Computed properties of Cd2SnGeBr8 (P-1)

Cd2SnGeBr8 was built from CdGeBr4 (C2/m) by replacing 50% of the Ge by Sn in an ordered pattern.

r2SCAN+rVV10: meta-GGA DFT (our DFT code), gave the structure
G0W0@HSE06: many-body GW (VASP), at the r2SCAN+rVV10 geometry

Computing times, on virtual CPUs of a shared AMD EPYC server
Method | k-points | One run
r2SCAN+rVV10 (our DFT code) | 4×4×4 | 58 s on 2 CPUs
r2SCAN+SOC (our DFT code) | 4×4×4 | 78 s on 4 CPUs
HSE06 (our DFT code) | 3×3×2 | 44 s on 2 CPUs
LC-ωPBE (our DFT code) | 3×3×2 | 1.7 min on 2 CPUs
G0W0@HSE06 (VASP) | 2×2×2 | not given
evGW0@r2SCAN (VASP) | 2×2×2 | not given
One run is the wall time to compute the 12-atom cell from scratch, at fixed geometry with those k-points, plus any analysis of its bands, orbitals and charges, which differs between methods.

The G0W0@HSE06 gap is rough, as its basis and k-mesh aren't fully converged. The formation energy's elemental references include the Br2 molecule. A review of the runs doubts the band gap from LC-ωPBE (our DFT code), as the step to a band edge, which was taken from another method's bands, may not hold here.

data_Cd2SnGeBr8
_symmetry_space_group_name_H-M 'P-1'
_symmetry_Int_Tables_number 2
_cell_length_a 7.494
_cell_length_b 7.52
_cell_length_c 8.118
_cell_angle_alpha 105.66
_cell_angle_beta 105.69
_cell_angle_gamma 114.12
loop_
_atom_site_label
_atom_site_fract_x
_atom_site_fract_y
_atom_site_fract_z
Sn1 0.5 0.5 0.5
Ge1 0.5 0.5 0
Br1 0.4506 0.193 0.6725
Br2 0.4484 0.1939 0.1489
Br3 0.0397 0.287 0.8312
Br4 0.0204 0.2752 0.3243
Cd1 0 0 0
Cd2 0 0 0.5

Property | r2SCAN+rVV10 | G0W0@HSE06
Band gap (eV) | 2.42 | 3.77
Formation energy (eV/atom) | −1.051 | n/a
Volume per atom (Å³) | 30.20 | n/a

In r2SCAN+rVV10 the gap is indirect; the valence edge is mainly Br p and Sn s; the conduction edge is mainly Cd s and Br p. The self-consistent evGW0@r2SCAN in the program VASP gives a band gap of 3.68 eV. LC-ωPBE typically makes a semiconductor's gap 4.5 eV too wide. The hybrid LC-ωPBE in our DFT code disagrees on the band gap, giving 7.59 eV. VdW-DF2 in the program VASP disagrees on the volume per atom, giving 33.79 Å³.

At 0 K, r2SCAN+rVV10 finds a vibration that is very soft or unstable, though rVV10 in our DFT code finds no imaginary vibration at the zone centre. Its r2SCAN+rVV10 energy of mixing from CdGeBr4 and CdSnBr4 in the C2/m structure is +4 meV/atom.